Relaxed structures: Fe2Se3

In Fe2Se3, a fraction x of the Se atoms was replaced by S. Every composition used one cell of 10 atoms with 6 of these sites, and the atoms and the lattice relaxed.

Fe2Se3 (R-3c), relaxed in PBEsol (VASP):
{"group": "R-3c", "cell": {"a": 6.105, "c": 14.468}, "sites": [["Fe", "12c", 0, 0, 0.1591], ["Se", "18e", 0, 0.3212, 0.75]]}

Fe2Se2S (C2), relaxed in r2SCAN (VASP):
{"group": "C2", "cell": {"a": 10.259, "b": 6.037, "c": 6.015, "beta": 124.6}, "sites": [["Fe", "4c", 0.0863, 0.7422, 0.9125], ["Fe", "4c", 0.0985, 0.2543, 0.4179], ["S", "4c", 0.157, 0.5928, 0.3153], ["Se", "2a", 0, 0.0748, 0], ["Se", "2b", 0, 0.9292, 0.5], ["Se", "4c", 0.1616, 0.4087, 0.8226]]}

Fe4Se3S3 (R32), spin-polarized, relaxed in r2SCAN (VASP) (doubtful):
{"group": "R32", "cell": {"a": 6.024, "c": 16.204}, "sites": [["Fe", "6c", 0, 0, 0.0795], ["Fe", "6c", 0, 0, 0.4033], ["S", "9d", 0, 0.3321, 0], ["Se", "9e", 0, 0.6863, 0.5]]}

Fe4SeS5 (C2), relaxed in r2SCAN (VASP):
{"group": "C2", "cell": {"a": 9.977, "b": 5.868, "c": 5.849, "beta": 124.62}, "sites": [["Fe", "4c", 0.0917, 0.758, 0.9082], ["Fe", "4c", 0.0946, 0.2455, 0.4218], ["S", "2b", 0, 0.567, 0.5], ["S", "4c", 0.1576, 0.9079, 0.3169], ["S", "4c", 0.1598, 0.093, 0.8193], ["Se", "2a", 0, 0.4242, 0]]}

Fe2S3 (R-3c), relaxed in PBEsol (VASP):
{"group": "R-3c", "cell": {"a": 5.763, "c": 13.708}, "sites": [["Fe", "12c", 0, 0, 0.1576], ["S", "18e", 0, 0.3192, 0.75]]}
